Relaxed structures: NiMoO4

In NiMoO4, one Mo atom in 4 (site 1 of 2) was replaced by Ti or W. All runs used one cell of 24 atoms, in which the atoms and the lattice relaxed.

Ti substituting for Mo (site 1 of 2) in NiMoO4 (C2/m), 1 in 4, spin-polarized, relaxed in HSE06:
24
Lattice="4.6411 -4.365 -0.0357 4.6411 4.365 -0.0357 -3.0641 0 7.0171" pbc="T T T"
Ni 4.641 -2.759 -0.036
Ni 4.641 2.75 -0.036
O 1.219 -0.008 0.424
O 5.918 -1.35 0.47
O 5.896 1.355 0.532
Mo 6.838 0.002 0.944
O 3.901 3.04 1.84
O 3.955 -3.127 1.856
Ni 0.636 0.006 2.397
O 1.856 -1.284 2.835
O 6.569 -0.112 2.818
O 1.898 1.4 2.88
Ti 3.109 -2.293 3.473
Mo 3.109 2.457 3.473
O 4.363 -1.284 4.111
O -0.351 -0.112 4.128
O 4.32 1.4 4.066
Ni 5.582 0.006 4.548
O 2.264 -3.127 5.089
O 2.318 3.04 5.106
Mo -0.62 0.002 6.002
O 0.322 1.355 6.413
O 0.3 -1.35 6.476
O 5 -0.008 6.522

Ti substituting for Mo (site 1 of 2) in NiMoO4 (C2/m), 1 in 4, spin-polarized, relaxed in PBEsol:
24
Lattice="4.6247 -4.2913 -0.0415 4.6247 4.2913 -0.0415 -3.0619 0 7.0387" pbc="T T T"
Ni 4.625 -2.705 -0.041
Ni 4.625 2.72 -0.041
O 1.195 -0.005 0.439
O 5.879 -1.363 0.475
O 5.858 1.383 0.501
Mo 6.813 0.019 0.943
O 3.925 -3.059 1.785
O 3.895 2.983 1.814
Ni 0.637 0.004 2.394
O 6.563 -0.07 2.837
O 1.828 -1.301 2.854
O 1.865 1.349 2.871
Ti 3.094 -2.313 3.478
Mo 3.094 2.416 3.478
O 4.359 -1.301 4.102
O -0.375 -0.07 4.119
O 4.323 1.349 4.085
Ni 5.55 0.004 4.562
O 2.293 2.983 5.142
O 2.262 -3.059 5.17
Mo -0.626 0.019 6.013
O 0.308 -1.363 6.481
O 4.993 -0.005 6.516
O 0.329 1.383 6.454

Ti substituting for Mo (site 1 of 2) in NiMoO4 (C2/m), 1 in 4, spin-polarized, relaxed in r2SCAN:
24
Lattice="4.6544 -4.3392 -0.031 4.6544 4.3392 -0.031 -3.0658 0 7.0195" pbc="T T T"
Ni 4.654 -2.74 -0.031
Ni 4.654 2.747 -0.031
O 1.214 -0.008 0.434
O 5.921 -1.363 0.479
O 5.901 1.378 0.516
Mo 6.847 0.013 0.949
O 3.964 -3.096 1.821
O 3.913 3.014 1.831
Ni 0.644 0.003 2.393
O 1.854 -1.302 2.842
O 6.598 -0.078 2.837
O 1.894 1.376 2.874
Ti 3.122 -2.315 3.479
Mo 3.122 2.432 3.479
O 4.389 -1.302 4.115
O -0.355 -0.078 4.121
O 4.35 1.376 4.083
Ni 5.599 0.003 4.565
O 2.279 -3.096 5.136
O 2.33 3.014 5.127
Mo -0.604 0.013 6.009
O 0.342 1.378 6.441
O 0.322 -1.363 6.478
O 5.03 -0.008 6.524

Ti substituting for Mo (site 1 of 2) in NiMoO4 (C2/m), 1 in 4, spin-polarized, relaxed in r2SCAN+rVV10:
24
Lattice="4.6413 -4.3253 -0.0323 4.6413 4.3253 -0.0323 -3.0593 0 6.9997" pbc="T T T"
Ni 4.641 -2.729 -0.032
Ni 4.641 2.74 -0.032
O 1.211 -0.007 0.44
O 5.904 -1.363 0.477
O 5.883 1.38 0.512
Mo 6.829 0.015 0.943
O 3.948 -3.084 1.81
O 3.896 3.002 1.818
Ni 0.64 0.001 2.383
O 1.842 -1.3 2.833
O 6.578 -0.073 2.831
O 1.882 1.369 2.866
Ti 3.112 -2.311 3.468
Mo 3.112 2.423 3.468
O 4.381 -1.3 4.102
O -0.355 -0.073 4.104
O 4.342 1.369 4.07
Ni 5.584 0.001 4.552
O 2.275 -3.084 5.125
O 2.327 3.002 5.117
Mo -0.605 0.015 5.992
O 0.34 1.38 6.423
O 0.319 -1.363 6.458
O 5.012 -0.007 6.495

W substituting for Mo (site 1 of 2) in NiMoO4 (C2/m), 1 in 4, spin-polarized, relaxed in HSE06:
24
Lattice="4.8024 -4.3905 -0.0044 4.8024 4.3905 -0.0044 -3.1246 0 6.987" pbc="T T T"
Ni 4.802 -2.755 -0.004
Ni 4.802 2.753 -0.004
O 1.258 -0.009 0.415
O 6.118 1.348 0.528
O 6.115 -1.349 0.558
Mo 7.08 0.003 0.953
O 3.973 -3.064 1.825
O 3.965 3.063 1.845
Ni 0.721 -0.011 2.4
O 1.994 -1.43 2.943
O 6.866 0.035 2.864
O 2.008 1.43 2.939
W 3.24 -2.504 3.489
Mo 3.24 2.473 3.489
O 4.486 -1.43 4.035
O 4.472 1.43 4.039
O -0.386 0.035 4.114
Ni 5.759 -0.011 4.579
O 2.516 3.063 5.133
O 2.507 -3.064 5.154
Mo -0.6 0.003 6.026
O 0.365 -1.349 6.42
O 0.362 1.348 6.451
O 5.223 -0.009 6.563

W substituting for Mo (site 1 of 2) in NiMoO4 (C2/m), 1 in 4, spin-polarized, relaxed in PBEsol:
24
Lattice="4.74 -4.3227 -0.0264 4.74 4.3227 -0.0264 -3.1161 0 6.9958" pbc="T T T"
Ni 4.74 -2.72 -0.026
Ni 4.74 2.717 -0.026
O 1.219 -0.006 0.448
O 6.012 -1.374 0.507
O 6.014 1.367 0.488
Mo 6.988 -0.002 0.91
O 3.92 -3.016 1.784
O 3.918 3.022 1.795
Ni 0.691 0 2.393
O 6.756 0.023 2.847
O 1.923 -1.387 2.918
O 1.931 1.386 2.913
W 3.182 -2.468 3.472
Mo 3.182 2.443 3.472
O 4.441 -1.387 4.025
O 4.433 1.386 4.031
O -0.392 0.023 4.096
Ni 5.673 0 4.55
O 2.446 3.022 5.148
O 2.444 -3.016 5.159
Mo -0.624 -0.002 6.033
O 0.352 -1.374 6.436
O 5.145 -0.006 6.496
O 0.35 1.367 6.455

W substituting for Mo (site 1 of 2) in NiMoO4 (C2/m), 1 in 4, spin-polarized, relaxed in r2SCAN:
24
Lattice="4.7831 -4.3718 -0.0059 4.7831 4.3718 -0.0059 -3.1143 0 6.9831" pbc="T T T"
Ni 4.783 -2.749 -0.006
Ni 4.783 2.749 -0.006
O 1.244 -0.007 0.43
O 6.072 -1.37 0.542
O 6.076 1.368 0.515
Mo 7.038 0.002 0.944
O 3.964 -3.046 1.817
O 3.96 3.049 1.831
Ni 0.711 -0.006 2.394
O 1.97 -1.408 2.931
O 6.827 0.032 2.866
O 1.978 1.404 2.923
W 3.226 -2.482 3.486
Mo 3.226 2.452 3.486
O 4.482 -1.408 4.041
O 4.474 1.404 4.048
O -0.375 0.032 4.105
Ni 5.741 -0.006 4.577
O 2.492 3.049 5.14
O 2.488 -3.046 5.155
Mo -0.586 0.002 6.027
O 0.38 -1.37 6.429
O 5.208 -0.007 6.542
O 0.376 1.368 6.456

W substituting for Mo (site 1 of 2) in NiMoO4 (C2/m), 1 in 4, spin-polarized, relaxed in r2SCAN+rVV10:
24
Lattice="4.7677 -4.3549 -0.0111 4.7677 4.3549 -0.0111 -3.1118 0 6.9689" pbc="T T T"
Ni 4.768 -2.741 -0.011
Ni 4.768 2.74 -0.011
O 1.242 -0.007 0.435
O 6.05 -1.372 0.535
O 6.054 1.369 0.509
Mo 7.016 0.001 0.932
O 3.945 -3.034 1.802
O 3.941 3.037 1.816
Ni 0.702 -0.006 2.386
O 1.953 -1.402 2.922
O 6.802 0.03 2.855
O 1.961 1.398 2.914
W 3.212 -2.473 3.473
Mo 3.212 2.444 3.473
O 4.471 -1.402 4.025
O 4.463 1.398 4.032
O -0.378 0.03 4.092
Ni 5.722 -0.006 4.56
O 2.479 -3.034 5.145
O 2.483 3.037 5.131
Mo -0.592 0.001 6.015
O 0.374 -1.372 6.412
O 0.37 1.369 6.438
O 5.182 -0.007 6.512
